Relaxed structures: Si2CGe

One point defect at a time was put into Si2CGe: C vacancy (next to 3 Ge and 1 Si); Ge vacancy (site 1 of 2); Ge vacancy (site 2 of 2). The perfect cell has 32 atoms. Its lattice was held, and the atoms relaxed.

Si2CGe (Pm), relaxed in PBEsol (VASP):
{"group": "Pm", "cell": {"a": 5.771, "b": 3.461, "c": 6.132, "beta": 90.23}, "sites": [["C", "1b", 0.0546, 0.5, 0.1429], ["C", "1b", 0.5717, 0.5, 0.8585], ["Ge", "1a", 0.4655, 0, 0.711], ["Ge", "1b", 0.4061, 0.5, 0.1426], ["Si", "1a", 0.0562, 0, 0.6599], ["Si", "1a", 0.5719, 0, 0.3399], ["Si", "1a", 0.9699, 0, 0.2827], ["Si", "1b", 0.9041, 0.5, 0.8625]]}

A neutral C vacancy (next to 3 Ge and 1 Si) in Si2CGe (Pm), 32-atom cell, relaxed in PBEsol (VASP):
31
Lattice="-5.759 0 -6.12 5.7833 0 -6.143 5.7712 -6.9221 -0.0115" pbc="T T T"
Ge 2.321 -1.89 -11.331
Si 5.572 -6.894 -10.509
Si 3.249 -3.939 -10.316
Si 0.357 -3.41 -8.191
Si 6.011 -3.443 -8.205
Si 0.24 -0.018 -8.193
Ge 2.703 -6.865 -7.894
Ge 2.703 -3.518 -7.894
Ge 2.563 -0.211 -7.893
C 3.284 -5.192 -6.95
Si -0.268 -5.192 -6.881
Si 5.194 -5.192 -6.876
C 3.268 -1.812 -6.945
Si -0.601 -1.734 -6.902
Si 5.17 -1.727 -6.914
C -2.503 -1.649 -6.933
Ge 8.934 -5.192 -6.571
C 5.917 -5.192 -5.181
C 0.283 -1.722 -5.205
C 6.054 -1.739 -5.216
Ge 2.309 -1.571 -5.199
C 0.477 -5.192 -5.146
Ge 2.455 -5.192 -5.128
Si 5.594 -6.875 -4.361
Si -0.211 -3.489 -4.366
Si 5.594 -3.508 -4.361
Si 9.008 -6.444 -4.196
Si 3.312 -3.32 -3.976
Si -2.459 -0.141 -3.965
Si 0.345 -0.051 -2.059
Ge 2.55 -3.25 -1.762

A neutral Ge vacancy (site 1 of 2) in Si2CGe (Pm), 32-atom cell, relaxed in PBEsol (VASP):
31
Lattice="-5.759 0 -6.12 5.7833 0 -6.143 5.7712 -6.9221 -0.0115" pbc="T T T"
Si 5.579 -6.886 -10.514
Si 3.284 -3.327 -10.161
Si 0.365 -3.513 -8.207
Si 6.176 -3.419 -8.244
Si 0.405 -0.042 -8.233
Ge 8.529 -6.919 -8.009
Ge 2.734 -6.853 -7.842
Ge 2.734 -3.53 -7.842
C 3.48 -5.192 -7.05
Si 5.33 -5.192 -6.973
C 9.044 -5.192 -7.037
C -2.452 -1.721 -6.997
C 3.319 -1.74 -7.009
Si -0.614 -5.192 -6.859
Si -0.552 -1.741 -6.932
Si 5.22 -1.72 -6.944
C 6.181 -5.192 -5.267
Ge 2.336 -1.936 -5.252
C 0.087 -5.192 -5.163
Ge 8.178 -5.192 -5.246
C 0.305 -1.746 -5.235
C 6.076 -1.715 -5.246
Ge -3.435 -1.525 -5.24
Si 5.581 -6.885 -4.41
Si -0.204 -3.497 -4.371
Si 5.581 -3.498 -4.41
Si 3.257 -6.417 -4.239
Si 3.257 -3.966 -4.239
Si 3.271 -0.134 -4.029
Si 6.124 -6.87 -2.087
Ge 2.745 -3.464 -1.866

A neutral Ge vacancy (site 2 of 2) in Si2CGe (Pm), 32-atom cell, relaxed in PBEsol (VASP):
31
Lattice="-5.759 0 -6.12 5.7833 0 -6.143 5.7712 -6.9221 -0.0115" pbc="T T T"
Si -0.138 0 -10.554
Si 3.311 -3.532 -10.211
Si 0.723 0 -8.359
Si 0.374 -3.495 -8.252
Si 6.145 -3.428 -8.263
Ge 2.737 -3.578 -7.904
Ge -3.096 0 -7.924
C 3.379 -5.306 -7.009
Si 5.309 -5.248 -7.049
Si -0.611 -5.146 -6.952
Si 5.161 -1.776 -6.963
Si -0.462 -1.674 -7.038
C -2.392 -1.616 -6.998
C 3.358 -2.066 -6.895
Ge 8.055 -5.256 -5.385
Ge 2.283 -1.666 -5.373
C 0.346 -5.192 -5.297
C 6.028 -5.216 -5.276
C 0.256 -1.706 -5.265
C 6.117 -1.73 -5.309
Ge 2.388 -5.246 -5.243
Ge -3.383 -1.676 -5.231
Si -0.175 -3.479 -4.424
Si 5.597 -3.443 -4.436
Si -0.339 0 -4.313
Si 3.299 -3.39 -4.08
Si 3.323 0 -4.081
Si -2.782 0 -3.623
Si 0.275 0 -2.053
Ge 2.725 -3.344 -1.772
C 3.346 -4.856 -0.763
